Relaxed structures: SrLa2ZrO6

In SrLa2ZrO6, every Sr atom was replaced by Mg, Ca or Ba. Each began in the structure of SrLa2ZrO6, and the atoms and the lattice relaxed within its symmetry.

SrLa2ZrO6 (R3), relaxed in optB86b-vdW (VASP):
{"group": "R3", "cell": {"a": 6.033, "c": 15.17}, "sites": [["La", "3a", 0, 0, 0.2286], ["La", "3a", 0, 0, 0.7301], ["O", "9b", 0.0007, 0.7333, 0.6057], ["O", "9b", 0.0499, 0.3367, 0.1144], ["Sr", "3a", 0, 0, 0], ["Zr", "3a", 0, 0, 0.5102]]}

SrLa2ZrO6 (R3), relaxed in mBEEF (VASP):
{"group": "R3", "cell": {"a": 6.017, "c": 15.428}, "sites": [["La", "3a", 0, 0, 0.2271], ["La", "3a", 0, 0, 0.7277], ["O", "9b", 0.0473, 0.341, 0.1157], ["O", "9b", 0.0682, 0.6719, 0.2722], ["Sr", "3a", 0, 0, 0.0003], ["Zr", "3a", 0, 0, 0.5107]]}

SrLa2ZrO6 (R3), relaxed in WC (SIESTA):
{"group": "R3", "cell": {"a": 6.01, "c": 15.115}, "sites": [["La", "3a", 0, 0, 0.2286], ["La", "3a", 0, 0, 0.7302], ["O", "9b", 0.002, 0.7352, 0.6058], ["O", "9b", 0.0508, 0.3345, 0.1144], ["Sr", "3a", 0, 0, 0.0001], ["Zr", "3a", 0, 0, 0.5099]]}

MgLa2ZrO6 (R3), relaxed in mBEEF (VASP):
{"group": "R3", "cell": {"a": 5.732, "c": 14.03}, "sites": [["La", "3a", 0, 0, 0.2494], ["La", "3a", 0, 0, 0.7495], ["Mg", "3a", 0, 0, 0.9888], ["O", "9b", 0.0781, 0.3401, 0.5657], ["O", "9b", 0.0783, 0.7341, 0.0655], ["Zr", "3a", 0, 0, 0.4892]]}

MgLa2ZrO6 (R3), relaxed in HSE06 (VASP):
{"group": "R3", "cell": {"a": 5.733, "c": 13.947}, "sites": [["La", "3a", 0, 0, 0.2504], ["La", "3a", 0, 0, 0.7511], ["Mg", "3a", 0, 0, 0.9892], ["O", "9b", 0.0825, 0.3414, 0.5652], ["O", "9b", 0.0826, 0.7373, 0.065], ["Zr", "3a", 0, 0, 0.4893]]}

CaLa2ZrO6 (R3), relaxed in optB86b-vdW (VASP):
{"group": "R3", "cell": {"a": 5.931, "c": 14.696}, "sites": [["Ca", "3a", 0, 0, 0.9944], ["La", "3a", 0, 0, 0.2646], ["La", "3a", 0, 0, 0.7635], ["O", "9b", 0.0613, 0.3357, 0.557], ["O", "9b", 0.0739, 0.6962, 0.062], ["Zr", "3a", 0, 0, 0.4909]]}

CaLa2ZrO6 (R3), relaxed in mBEEF (VASP):
{"group": "R3", "cell": {"a": 5.927, "c": 15.005}, "sites": [["Ca", "3a", 0, 0, 0.0061], ["La", "3a", 0, 0, 0.234], ["La", "3a", 0, 0, 0.7317], ["O", "9b", 0.02, 0.7361, 0.6047], ["O", "9b", 0.0553, 0.3348, 0.1113], ["Zr", "3a", 0, 0, 0.5095]]}

BaLa2ZrO6 (R3), relaxed in optB86b-vdW (VASP):
{"group": "R3", "cell": {"a": 6.115, "c": 15.596}, "sites": [["Ba", "3a", 0, 0, 0.9874], ["La", "3a", 0, 0, 0.2193], ["La", "3a", 0, 0, 0.7272], ["O", "9b", 0.0401, 0.3447, 0.1198], ["O", "9b", 0.091, 0.7001, 0.2744], ["Zr", "3a", 0, 0, 0.5128]]}

BaLa2ZrO6 (R3), relaxed in r2SCAN (our DFT code):
{"group": "R3", "cell": {"a": 6.121, "c": 15.731}, "sites": [["Ba", "3a", 0, 0, 0.9877], ["La", "3a", 0, 0, 0.2187], ["La", "3a", 0, 0, 0.7265], ["O", "9b", 0.04, 0.3472, 0.1205], ["O", "9b", 0.0916, 0.7008, 0.2739], ["Zr", "3a", 0, 0, 0.5133]]}

BaLa2ZrO6 (R3), relaxed in mBEEF (VASP):
{"group": "R3", "cell": {"a": 6.093, "c": 15.876}, "sites": [["Ba", "3a", 0, 0, 0.9856], ["La", "3a", 0, 0, 0.2175], ["La", "3a", 0, 0, 0.7252], ["O", "9b", 0.0364, 0.3504, 0.1219], ["O", "9b", 0.0917, 0.7043, 0.274], ["Zr", "3a", 0, 0, 0.5135]]}

BaLa2ZrO6 (R3), relaxed in HSE06 (VASP):
{"group": "R3", "cell": {"a": 6.092, "c": 15.79}, "sites": [["Ba", "3a", 0, 0, 0.9877], ["La", "3a", 0, 0, 0.2175], ["La", "3a", 0, 0, 0.7259], ["O", "9b", 0.0383, 0.3479, 0.1211], ["O", "9b", 0.091, 0.701, 0.2737], ["Zr", "3a", 0, 0, 0.514]]}

BaLa2ZrO6 (R3), relaxed in WC (SIESTA):
{"group": "R3", "cell": {"a": 6.095, "c": 15.584}, "sites": [["Ba", "3a", 0, 0, 0.0121], ["La", "3a", 0, 0, 0.2728], ["La", "3a", 0, 0, 0.7811], ["O", "9b", 0.0095, 0.3735, 0.2135], ["O", "9b", 0.0336, 0.7591, 0.3923], ["Zr", "3a", 0, 0, 0.4873]]}

CaLa2ZrO6 (R3), held on the lattice of SrLa2ZrO6, relaxed in PBEsol (our DFT code):
{"group": "R3", "cell": {"a": 5.993, "c": 15.135}, "sites": [["Ca", "3a", 0, 0, 0.005], ["La", "3a", 0, 0, 0.2298], ["La", "3a", 0, 0, 0.729], ["O", "9b", 0.0007, 0.3909, 0.7795], ["O", "9b", 0.0219, 0.7388, 0.6057], ["Zr", "3a", 0, 0, 0.51]]}

CaLa2ZrO6 (R3), held on the lattice of SrLa2ZrO6, relaxed in optB86b-vdW (VASP):
{"group": "R3", "cell": {"a": 6.034, "c": 15.17}, "sites": [["Ca", "3a", 0, 0, 0.0052], ["La", "3a", 0, 0, 0.2312], ["La", "3a", 0, 0, 0.7302], ["O", "9b", 0, 0.3907, 0.7789], ["O", "9b", 0.023, 0.7388, 0.6054], ["Zr", "3a", 0, 0, 0.5099]]}

CaLa2ZrO6 (R3), held on the lattice of SrLa2ZrO6, relaxed in r2SCAN (our DFT code):
{"group": "R3", "cell": {"a": 6.034, "c": 15.248}, "sites": [["Ca", "3a", 0, 0, 0.9944], ["La", "3a", 0, 0, 0.2703], ["La", "3a", 0, 0, 0.769], ["O", "9b", 0.0012, 0.3921, 0.2208], ["O", "9b", 0.0728, 0.6903, 0.0615], ["Zr", "3a", 0, 0, 0.4898]]}

CaLa2ZrO6 (R3), held on the lattice of SrLa2ZrO6, relaxed in mBEEF (VASP):
{"group": "R3", "cell": {"a": 6.017, "c": 15.429}, "sites": [["Ca", "3a", 0, 0, 0.9943], ["La", "3a", 0, 0, 0.2731], ["La", "3a", 0, 0, 0.7703], ["O", "9b", 0.0039, 0.3884, 0.2197], ["O", "9b", 0.0679, 0.6808, 0.0612], ["Zr", "3a", 0, 0, 0.4901]]}

CaLa2ZrO6 (R3), held on the lattice of SrLa2ZrO6, relaxed in HSE06 (VASP):
{"group": "R3", "cell": {"a": 6.011, "c": 15.355}, "sites": [["Ca", "3a", 0, 0, 0.9951], ["La", "3a", 0, 0, 0.272], ["La", "3a", 0, 0, 0.7714], ["O", "9b", 0.0019, 0.3897, 0.2196], ["O", "9b", 0.0713, 0.6865, 0.0613], ["Zr", "3a", 0, 0, 0.4891]]}
